Computed properties of Sr3Ca3Zn2 (Pmmm)

Sr3Ca3Zn2 was modelled from Sr3Zn (P4/mmm) by making a 1 + 1 superlattice of Sr and Ca (110) planes.

How was it computed?
VASP relaxed the cell in r2SCAN, with PBE PAW potentials (Ca_sv, Zn, Sr_sv), a 450 eV cutoff, Gaussian smearing of 0.1 eV. That geometry also served for BEEF-vdW (VASP). A copy was also relaxed with PBEsol (VASP) and the machine-learned potential SevenNet-l3i5.

Computing times, on virtual CPUs of a shared Intel Xeon server
Method | k-points | One run
r2SCAN (VASP) | 7×7×4 | not given
r2SCAN (GPAW) | 7×7×4 | 6.4 min on 8 CPUs
PBEsol (VASP) | 7×7×4 | not given
BEEF-vdW (VASP) | 7×7×4 | not given
SevenNet-l3i5 | n/a | under 1 s on 1 CPU
One run is the wall time to compute the 8-atom cell from scratch, at fixed geometry with those k-points, plus any analysis of its bands, orbitals and charges, which differs between methods.

BEEF-vdW is a GGA with nonlocal correlation for dispersion forces, fitted with surface chemistry in mind. The density of states is a broadened average over interpolated bands, and can be 20% or more from the value at the Fermi level itself.

Where are the atoms?
The crystal is orthorhombic (Pmmm). Its primitive cell in POSCAR format:
Sr3Ca3Zn2
1.0
-5.5323 0 0
0 0 -5.4961
0 -9.8778 0
Zn Ca Sr
2 3 3
Direct
0 0 0.5
0.5 0.5 0.5
0 0 0
0.5 0 0.3242
0.5 0 0.6758
0.5 0.5 0
0 0.5 0.3131
0 0.5 0.6869

What is known of its stability?
At 0 K, SevenNet-l3i5 finds no imaginary vibration in a supercell of 32 atoms.

What does the calculation predict?
Formation energy (eV/atom): r2SCAN gives −0.088, PBEsol gives −0.077, SevenNet-l3i5 gives −0.087
Volume per atom (Å³): r2SCAN gives 37.54, PBEsol gives 35.45, SevenNet-l3i5 gives 39.14
Bulk modulus (GPa): SevenNet-l3i5 gives 14
Density of states within 0.4 eV of E_F (states/eV per atom): r2SCAN gives 0.90, PBEsol gives 0.97, BEEF-vdW gives 1.00

It has no band gap in r2SCAN, and the states at the Fermi level are mainly Ca d, Sr d and Zn p.